Relaxed structures: GeSi4C

In GeSi4C, every Si atom was replaced by Sn or Pb. Each began in the structure of GeSi4C, and the atoms and the lattice relaxed within its symmetry.

GeSn4C (Imm2), relaxed in PBEsol (VASP):
{"group": "Imm2", "cell": {"a": 4.021, "b": 4.201, "c": 18.242}, "sites": [["C", "2b", 0, 0.5, 0.504], ["Ge", "2b", 0, 0.5, 0.1522], ["Sn", "2a", 0, 0, 0.0662], ["Sn", "2a", 0, 0, 0.4469], ["Sn", "2a", 0, 0, 0.7415], ["Sn", "2b", 0, 0.5, 0.8392]]}
